Relaxed structures: Sr2InVO6

In Sr2InVO6, every V atom was replaced by P or Ta. Each began in the structure of Sr2InVO6, and the atoms and the lattice relaxed within its symmetry.

Sr2InPO6 (P4/mmm), unstable to distortion according to a learned potential, relaxed in PBEsol (VASP):
{"group": "P4/mmm", "cell": {"a": 3.992, "c": 7.642}, "sites": [["In", "1d", 0.5, 0.5, 0.5], ["O", "2e", 0, 0.5, 0.5], ["O", "2f", 0, 0.5, 0], ["O", "2h", 0.5, 0.5, 0.2042], ["P", "1c", 0.5, 0.5, 0], ["Sr", "2g", 0, 0, 0.245]]}

Sr2InTaO6 (P4/mmm), unstable to distortion according to a learned potential, relaxed in r2SCAN (VASP):
{"group": "P4/mmm", "cell": {"a": 4.079, "c": 8.298}, "sites": [["In", "1d", 0.5, 0.5, 0.5], ["O", "2e", 0, 0.5, 0.5], ["O", "2f", 0, 0.5, 0], ["O", "2h", 0.5, 0.5, 0.233], ["Sr", "2g", 0, 0, 0.2778], ["Ta", "1c", 0.5, 0.5, 0]]}

Sr2InTaO6 (P4/mmm), unstable to distortion according to a learned potential, relaxed in PBEsol (VASP):
{"group": "P4/mmm", "cell": {"a": 4.068, "c": 8.275}, "sites": [["In", "1d", 0.5, 0.5, 0.5], ["O", "2e", 0, 0.5, 0.5], ["O", "2f", 0, 0.5, 0], ["O", "2h", 0.5, 0.5, 0.2337], ["Sr", "2g", 0, 0, 0.2785], ["Ta", "1c", 0.5, 0.5, 0]]}

Sr2InTaO6 (P4/mmm), held on the lattice of Sr2InVO6, relaxed in r2SCAN (VASP):
{"group": "P4/mmm", "cell": {"a": 4.014, "c": 7.988}, "sites": [["In", "1d", 0.5, 0.5, 0.5], ["O", "2e", 0, 0.5, 0.5], ["O", "2f", 0, 0.5, 0], ["O", "2h", 0.5, 0.5, 0.2368], ["Sr", "2g", 0, 0, 0.2765], ["Ta", "1c", 0.5, 0.5, 0]]}

Sr2InTaO6 (P4/mmm), held on the lattice of Sr2InVO6, relaxed in PBEsol (VASP):
{"group": "P4/mmm", "cell": {"a": 3.999, "c": 7.96}, "sites": [["In", "1d", 0.5, 0.5, 0.5], ["O", "2e", 0, 0.5, 0.5], ["O", "2f", 0, 0.5, 0], ["O", "2h", 0.5, 0.5, 0.2375], ["Sr", "2g", 0, 0, 0.2769], ["Ta", "1c", 0.5, 0.5, 0]]}
